Relaxed structures: Ca4ZnO5

The amount of Ga in Ca4ZnO5 was varied, by putting it in place of one Ca atom in cells of 30 and 10 atoms. In each cell the atoms and the lattice relaxed.

Ga substituting for Ca in Ca4ZnO5 (I4/m), 8.33% Ga, spin-polarized, relaxed in PBE (VASP):
30
Lattice="-0.0016 7.5111 0 7.4995 -0.0016 0 -3.7506 3.7564 -7.1441" pbc="T T T"
Ca 1.532 3.018 -4.765
Ca -1.52 4.542 -4.807
O 0.726 5.369 -4.831
O -2.261 6.774 -4.775
O 2.208 8.248 -4.751
Ca 4.525 9.027 -4.786
O -0.713 9.748 -4.805
Ca 2.994 5.99 -4.734
Zn 0.101 7.508 -4.667
O 3.742 3.753 -4.561
O -0.009 7.509 -2.583
Zn 3.851 3.752 -2.478
Ca -0.755 2.235 -2.41
O 1.49 3.017 -2.369
O 5.959 4.492 -2.393
Ca 0.776 5.272 -2.358
Ca 5.281 6.773 -2.379
O 4.476 1.613 -2.313
O 3.037 5.991 -2.339
Ca 2.229 8.297 -2.337
O 1.745 0.576 0
Ga 4.622 1.749 0
O 6.556 2.183 0
Ca 1.589 2.953 0
O 3.831 3.648 0
Ca 6.022 4.506 0
O 0.789 5.143 0
Ca 2.979 6.017 0
O 5.523 6.767 0
Zn 7.385 7.49 0

Ga substituting for Ca in Ca4ZnO5 (I4/m), 25% Ga, relaxed in PBE (VASP):
10
Lattice="0 0 -4.686 -3.6632 -3.7881 2.343 -3.7588 3.8839 -2.343" pbc="T T T"
O -5.583 0.731 -4.686
Ga -2.829 1.834 -4.686
O -3.713 3.736 -4.686
O -4.563 -1.387 -2.343
Ca -2.167 -0.746 -2.343
Ca -5.201 0.879 -2.343
O -2.949 1.571 -2.343
Zn -3.76 3.705 -2.343
Ca -4.426 -1.402 0
O -2.013 -0.77 0
